Crystal record: BaSrAg2P2 (P-3m1)

The starting structure is a calculated one from the Open Quantum Materials Database.

We optimised the atoms and lattice with plane-wave r2SCAN in VASP, keeping the symmetry. We then ran the hybrid HSE06 (VASP) and RPA@r2SCAN (VASP) on the result. For comparison we relaxed it with PBEsol (VASP).

Computing times, on virtual CPUs of a shared AMD EPYC server
Method | k-points | One run
r2SCAN (VASP) | 10×10×5 | not given
r2SCAN (GPAW) | 10×10×5 | 2.5 min on 8 CPUs
PBEsol (VASP) | 10×10×5 | not given
MS2 (VASP) | 10×10×5 | not given
MS-PBEl (VASP) | 10×10×5 | not given
HSE06 (VASP) | 10×10×6 | not given
B3PW91 (VASP) | 4×4×2 | not given
RPA@r2SCAN (VASP) | n/a | not given
One run is the wall time to compute the 6-atom cell from scratch, at fixed geometry with those k-points, plus any analysis of its bands, orbitals and charges, which differs between methods. HSE06 (VASP) takes its exact exchange from every second k-point along each axis. Semilocal runs correct the energies, forces and stresses of B3PW91 (VASP) for a coarse k-mesh, and a single run's time leaves them out. The RPA's time for a cell covers about twenty starts of its program, on the primitive cell and several k-meshes, which count as one run.

The formation energy's elemental references include orthorhombic P. The RPA's numerical error is about 5 meV per atom in a crystal with a clear gap and 15 in one without, or at times three times that, so it doesn't resolve smaller differences.

Band gap (eV): r2SCAN gives 0.39, HSE06 gives 0.74, PBEsol gives 0.04
Formation energy (eV/atom): r2SCAN gives −0.887, PBEsol gives −0.787, RPA@r2SCAN gives −0.848
Volume per atom (Å³): r2SCAN gives 24.69, PBEsol gives 23.75
Harmonic-mean hole mass (m_e): r2SCAN gives 0.12

In r2SCAN the gap is indirect; the valence edge is mainly P p and Ag d; the conduction edge is mainly Ba d and Ag p. The hybrid B3PW91 in the program VASP disagrees on the band gap, giving 1.20 eV.

At 0 K, local-orbital LDA in the program SIESTA finds no imaginary vibration at the zone centre.

data_BaSrAg2P2
_symmetry_space_group_name_H-M 'P-3m1'
_symmetry_Int_Tables_number 164
_cell_length_a 4.452
_cell_length_b 4.452
_cell_length_c 8.633
_cell_angle_alpha 90
_cell_angle_beta 90
_cell_angle_gamma 120
loop_
_atom_site_label
_atom_site_fract_x
_atom_site_fract_y
_atom_site_fract_z
P1 0.6667 0.3333 0.2606
Sr1 0 0 0.5
Ag1 0.3333 0.6667 0.2647
Ba1 0 0 0